Relaxed structures: ScNi6Ge4

In ScNi6Ge4, one Ge atom in 12 (9-fold site) was replaced by In, Sn or Bi. All runs used one cell of 33 atoms, in which the atoms and the lattice relaxed.

In substituting for Ge (9-fold site) in ScNi6Ge4 (P-6m2), 1 in 12, relaxed in r2SCAN:
{"group": "R32", "cell": {"a": 11.78, "c": 10.963}, "sites": [["Ge", "6c", 0, 0, 0.337], ["Ge", "9e", 0, 0.4776, 0.5], ["Ge", "18f", 0.0003, 0.4794, 0.1656], ["In", "3a", 0, 0, 0], ["Ni", "9d", 0, 0.2137, 0], ["Ni", "9e", 0, 0.8695, 0.5], ["Ni", "18f", 0.0004, 0.8659, 0.8205], ["Ni", "18f", 0.0015, 0.2035, 0.3346], ["Sc", "9d", 0, 0.6706, 0]]}

In substituting for Ge (9-fold site) in ScNi6Ge4 (P-6m2), 1 in 12, relaxed in PBEsol:
{"group": "R32", "cell": {"a": 11.743, "c": 10.905}, "sites": [["Ge", "6c", 0, 0, 0.3371], ["Ge", "9e", 0, 0.4774, 0.5], ["Ge", "18f", 0.0002, 0.4791, 0.1657], ["In", "3a", 0, 0, 0], ["Ni", "9d", 0, 0.2131, 0], ["Ni", "9e", 0, 0.8694, 0.5], ["Ni", "18f", 0.0004, 0.866, 0.8205], ["Ni", "18f", 0.0012, 0.2033, 0.3346], ["Sc", "9d", 0, 0.6705, 0]]}

Sn substituting for Ge (9-fold site) in ScNi6Ge4 (P-6m2), 1 in 12, relaxed in r2SCAN:
{"group": "R32", "cell": {"a": 11.762, "c": 10.998}, "sites": [["Ge", "6c", 0, 0, 0.163], ["Ge", "9d", 0, 0.4783, 0], ["Ge", "18f", 0.0006, 0.4796, 0.6655], ["Ni", "9d", 0, 0.8696, 0], ["Ni", "9e", 0, 0.212, 0.5], ["Ni", "18f", 0, 0.8666, 0.3222], ["Ni", "18f", 0.0008, 0.2034, 0.8345], ["Sc", "9e", 0, 0.6696, 0.5], ["Sn", "3b", 0, 0, 0.5]]}

Sn substituting for Ge (9-fold site) in ScNi6Ge4 (P-6m2), 1 in 12, relaxed in PBEsol:
{"group": "R32", "cell": {"a": 11.724, "c": 10.941}, "sites": [["Ge", "6c", 0, 0, 0.1628], ["Ge", "9d", 0, 0.4781, 0], ["Ge", "18f", 0.0005, 0.4793, 0.6655], ["Ni", "9d", 0, 0.8696, 0], ["Ni", "9e", 0, 0.2116, 0.5], ["Ni", "18f", 0, 0.8668, 0.3221], ["Ni", "18f", 0.0006, 0.2033, 0.8345], ["Sc", "9e", 0, 0.6697, 0.5], ["Sn", "3b", 0, 0, 0.5]]}

Bi substituting for Ge (9-fold site) in ScNi6Ge4 (P-6m2), 1 in 12, relaxed in r2SCAN:
{"group": "R32", "cell": {"a": 11.812, "c": 11.026}, "sites": [["Bi", "3a", 0, 0, 0], ["Ge", "6c", 0, 0, 0.3382], ["Ge", "9e", 0, 0.4785, 0.5], ["Ge", "18f", 0.0014, 0.4798, 0.1654], ["Ni", "9d", 0, 0.2154, 0], ["Ni", "9e", 0, 0.8694, 0.5], ["Ni", "18f", 0.0004, 0.8646, 0.1822], ["Ni", "18f", 0.0011, 0.2036, 0.3347], ["Sc", "9d", 0, 0.6683, 0]]}

Bi substituting for Ge (9-fold site) in ScNi6Ge4 (P-6m2), 1 in 12, relaxed in PBEsol:
{"group": "R32", "cell": {"a": 11.768, "c": 10.972}, "sites": [["Bi", "3a", 0, 0, 0], ["Ge", "6c", 0, 0, 0.3385], ["Ge", "9e", 0, 0.4782, 0.5], ["Ge", "18f", 0.0011, 0.4795, 0.1653], ["Ni", "9d", 0, 0.2148, 0], ["Ni", "9e", 0, 0.8693, 0.5], ["Ni", "18f", 0.0003, 0.8649, 0.1823], ["Ni", "18f", 0.0009, 0.2035, 0.3348], ["Sc", "9d", 0, 0.6688, 0]]}
